Relaxed structures: Cd5STe4

In Cd5STe4, a fraction x of the S atoms was replaced by Se. Every composition used one cell of 20 atoms with 2 of these sites, and the atoms and the lattice relaxed.

Cd5STe4 (Cm), relaxed in PBE+D4 (CP2K):
{"group": "Cm", "cell": {"a": 7.839, "b": 4.537, "c": 18.683, "beta": 97.98}, "sites": [["Cd", "2a", 0.1049, 0.5, 0.8154], ["Cd", "2a", 0.202, 0, 0.6074], ["Cd", "2a", 0.3005, 0.5, 0.3998], ["Cd", "2a", 0.397, 0, 0.192], ["Cd", "2a", 0.4947, 0.5, 0.9843], ["S", "2a", 0.4488, 0.5, 0.8468], ["Te", "2a", 0.0539, 0.5, 0.6622], ["Te", "2a", 0.1524, 0, 0.455], ["Te", "2a", 0.249, 0.5, 0.2474], ["Te", "2a", 0.3466, 0, 0.0397]]}

Cd10SeSTe8 (Pm), relaxed in PBE (GPAW) (doubtful: it relaxed to a cell whose proportions differ from the given one's by over 8%):
{"group": "Pm", "cell": {"a": 7.944, "b": 4.596, "c": 18.892, "beta": 98.01}, "sites": [["Cd", "1a", 0.2009, 0, 0.604], ["Cd", "1a", 0.3991, 0, 0.1934], ["Cd", "1a", 0.5949, 0, 0.8118], ["Cd", "1a", 0.7989, 0, 0.4007], ["Cd", "1a", 0.997, 0, 0.9906], ["Cd", "1b", 0.1132, 0.5, 0.8113], ["Cd", "1b", 0.3007, 0.5, 0.399], ["Cd", "1b", 0.4952, 0.5, 0.9861], ["Cd", "1b", 0.7025, 0.5, 0.6072], ["Cd", "1b", 0.8972, 0.5, 0.1947], ["S", "1b", 0.4498, 0.5, 0.8485], ["Se", "1a", 0.949, 0, 0.8478], ["Te", "1a", 0.1513, 0, 0.4523], ["Te", "1a", 0.3492, 0, 0.0413], ["Te", "1a", 0.5511, 0, 0.6595], ["Te", "1a", 0.7493, 0, 0.2487], ["Te", "1b", 0.0548, 0.5, 0.6585], ["Te", "1b", 0.2496, 0.5, 0.2469], ["Te", "1b", 0.651, 0.5, 0.4548], ["Te", "1b", 0.8455, 0.5, 0.0428]]}

Cd10SeSTe8 (Pm), relaxed in PBE+D4 (CP2K):
{"group": "Pm", "cell": {"a": 7.874, "b": 4.557, "c": 18.732, "beta": 97.99}, "sites": [["Cd", "1a", 0.1997, 0, 0.6039], ["Cd", "1a", 0.398, 0, 0.1924], ["Cd", "1a", 0.5945, 0, 0.8131], ["Cd", "1a", 0.7987, 0, 0.4006], ["Cd", "1a", 0.9969, 0, 0.9896], ["Cd", "1b", 0.1142, 0.5, 0.8128], ["Cd", "1b", 0.302, 0.5, 0.399], ["Cd", "1b", 0.4962, 0.5, 0.9852], ["Cd", "1b", 0.7024, 0.5, 0.6083], ["Cd", "1b", 0.8967, 0.5, 0.1947], ["S", "1b", 0.4502, 0.5, 0.8476], ["Se", "1a", 0.948, 0, 0.8466], ["Te", "1a", 0.1516, 0, 0.4522], ["Te", "1a", 0.3496, 0, 0.0404], ["Te", "1a", 0.5501, 0, 0.6605], ["Te", "1a", 0.7483, 0, 0.2487], ["Te", "1b", 0.0551, 0.5, 0.6595], ["Te", "1b", 0.2495, 0.5, 0.2467], ["Te", "1b", 0.6519, 0.5, 0.4557], ["Te", "1b", 0.8462, 0.5, 0.0426]]}

Cd5SeTe4 (Cm), relaxed in r2SCAN (VASP):
{"group": "Cm", "cell": {"a": 7.928, "b": 4.585, "c": 18.857, "beta": 98.02}, "sites": [["Cd", "2a", 0.0031, 0, 0.0092], ["Cd", "2a", 0.1016, 0.5, 0.8048], ["Cd", "2a", 0.2, 0, 0.6001], ["Cd", "2a", 0.2986, 0.5, 0.3955], ["Cd", "2a", 0.3969, 0, 0.1905], ["Se", "2a", 0.0506, 0, 0.1518], ["Te", "2a", 0.1521, 0.5, 0.9565], ["Te", "2a", 0.2505, 0, 0.7518], ["Te", "2a", 0.3489, 0.5, 0.5471], ["Te", "2a", 0.4476, 0, 0.3427]]}
